Relaxed structures: HfTi3N4

Biaxial strain was applied to HfTi3N4 in the (001) plane. Positive strain is tensile. Indices refer to the conventional cell of the ordered crystal (C2/m). On the cubic axes of the simpler crystal in which Ti and Hf aren't told apart, (001) is of the type {311}. The atoms and the rest of the lattice relaxed, so that the only stress is the imposed one.

HfTi3N4 (C2/m), +1.5% biaxial strain in the (001) plane, relaxed in r2SCAN (VASP):
{"group": "C2/m", "cell": {"a": 10.247, "b": 3.101, "c": 5.263, "beta": 99.92}, "sites": [["Hf", "2a", 0, 0, 0], ["N", "4i", 0.1261, 0, 0.3792], ["N", "4i", 0.1279, 0.5, 0.8728], ["Ti", "2d", 0, 0.5, 0.5], ["Ti", "4i", 0.2472, 0, 0.7412]]}

HfTi3N4 (C2/m), +1.5% biaxial strain in the (001) plane, relaxed in PBE (VASP):
{"group": "C2/m", "cell": {"a": 10.277, "b": 3.111, "c": 5.279, "beta": 99.91}, "sites": [["Hf", "2a", 0, 0, 0], ["N", "4i", 0.1263, 0, 0.3799], ["N", "4i", 0.1284, 0.5, 0.8721], ["Ti", "2d", 0, 0.5, 0.5], ["Ti", "4i", 0.2472, 0, 0.7411]]}

HfTi3N4 (C2/m), +3% biaxial strain in the (001) plane, relaxed in r2SCAN (VASP):
{"group": "C2/m", "cell": {"a": 10.399, "b": 3.147, "c": 5.219, "beta": 100.07}, "sites": [["Hf", "2a", 0, 0, 0], ["N", "4i", 0.1265, 0, 0.38], ["N", "4i", 0.127, 0.5, 0.8733], ["Ti", "2d", 0, 0.5, 0.5], ["Ti", "4i", 0.2475, 0, 0.7434]]}

HfTi3N4 (C2/m), +3% biaxial strain in the (001) plane, relaxed in PBE (VASP):
{"group": "C2/m", "cell": {"a": 10.429, "b": 3.156, "c": 5.235, "beta": 100.04}, "sites": [["Hf", "2a", 0, 0, 0], ["N", "4i", 0.1267, 0, 0.3808], ["N", "4i", 0.1275, 0.5, 0.8726], ["Ti", "2d", 0, 0.5, 0.5], ["Ti", "4i", 0.2475, 0, 0.7434]]}

HfTi3N4 (C2/m), +4.5% biaxial strain in the (001) plane, relaxed in r2SCAN (VASP):
{"group": "C2/m", "cell": {"a": 10.55, "b": 3.193, "c": 5.18, "beta": 100.3}, "sites": [["Hf", "2a", 0, 0, 0], ["N", "4i", 0.1262, 0.5, 0.8737], ["N", "4i", 0.1269, 0, 0.3807], ["Ti", "2d", 0, 0.5, 0.5], ["Ti", "4i", 0.2478, 0, 0.745]]}

HfTi3N4 (C2/m), +4.5% biaxial strain in the (001) plane, relaxed in PBE (VASP):
{"group": "C2/m", "cell": {"a": 10.581, "b": 3.202, "c": 5.194, "beta": 100.24}, "sites": [["Hf", "2a", 0, 0, 0], ["N", "4i", 0.1267, 0.5, 0.8731], ["N", "4i", 0.1271, 0, 0.3814], ["Ti", "2d", 0, 0.5, 0.5], ["Ti", "4i", 0.2477, 0, 0.7451]]}

HfTi3N4 (C2/m), +4.5% biaxial strain in the (001) plane, other dimensions held, relaxed in r2SCAN (VASP):
{"group": "C2/m", "cell": {"a": 10.55, "b": 3.193, "c": 5.32, "beta": 100.3}, "sites": [["Hf", "2a", 0, 0, 0], ["N", "4i", 0.1259, 0.5, 0.8736], ["N", "4i", 0.1262, 0, 0.3791], ["Ti", "2d", 0, 0.5, 0.5], ["Ti", "4i", 0.2465, 0, 0.7418]]}

HfTi3N4 (C2/m), +4.5% biaxial strain in the (001) plane, other dimensions held, relaxed in PBE (VASP):
{"group": "C2/m", "cell": {"a": 10.581, "b": 3.202, "c": 5.337, "beta": 100.31}, "sites": [["Hf", "2a", 0, 0, 0], ["N", "4i", 0.1264, 0.5, 0.8729], ["N", "4i", 0.1265, 0, 0.3799], ["Ti", "2d", 0, 0.5, 0.5], ["Ti", "4i", 0.2462, 0, 0.7417]]}
